CaLa2SiN (P4/mmm)

This crystal was modelled from CaLa2SnN (P4/mmm) by replacing Sn by Si.

Method
We optimised the atoms and lattice with plane-wave r2SCAN in our DFT code, keeping the symmetry. For comparison we relaxed it with the hybrid HSE06 (our DFT code), PBEsol (our DFT code) and the machine-learned potential PET-MAD-S 1.6.

Computing times, on virtual CPUs of a shared AMD EPYC server
Method | k-points | One run
r2SCAN (our DFT code) | 7×7×7 | 30 s on 1 CPU
r2SCAN (VASP) | 7×7×7 | not given
PBEsol (our DFT code) | 7×7×7 | 23 s on 1 CPU
revTPSS (VASP) | 7×7×7 | not given
TM (VASP) | 7×7×7 | not given
HISS (our DFT code) | 6×6×6 | 1.7 min on 2 CPUs
HSE06 (our DFT code) | 6×6×6 | 91 s on 2 CPUs
PET-MAD-S 1.6 | n/a | under 1 s on 1 CPU
One run is the wall time to compute the 5-atom cell from scratch, at fixed geometry with those k-points, plus any analysis of its bands, orbitals and charges, which differs between methods.

A machine-learned potential finds that this structure, once disturbed, distorts and gains at least 17 meV per atom. HSE06 tends to make a metal's bands too wide and its moments too large, so a GGA is often nearer to measurement. The density of states is a broadened average over interpolated bands, and can be 20% or more from the value at the Fermi level itself.

Structure
{"space_group": "P4/mmm (No. 123)", "abc_angstrom": [5.017, 5.017, 4.795], "angles": [90, 90, 90], "sites": [["N", "1b", 0, 0, 0.5], ["Ca", "1a", 0, 0, 0], ["Si", "1c", 0.5, 0.5, 0], ["La", "2e", 0, 0.5, 0.5]]}

Stability
At 0 K, r2SCAN finds no imaginary vibration at the zone centre, though PET-MAD-S 1.6 finds it unstable, with imaginary vibration in a supercell of 40 atoms (down to 66i cm⁻¹).

Properties
Property | r2SCAN | HSE06 | PBEsol | PET-MAD-S 1.6
Formation energy (eV/atom) | −0.950 | −0.861 | −0.869 | −0.954
Volume per atom (Å³) | 24.14 | 24.04 | 23.31 | 24.01
Bulk modulus (GPa) | n/a | 75 | 76 | 73
Density of states at E_F (states/eV per atom) | 0.42 | 0.33 | 0.45 | n/a
Shear modulus (GPa) | n/a | 51 | 48 | 46
Debye temperature from elasticity (K) | n/a | 365 | 354 | 348
Highest phonon at Γ (cm⁻¹) | 347 | 353 | 355 | 369

It has no band gap in r2SCAN, and the states at the Fermi level are mainly La d. It has none in HISS or HSE06 either.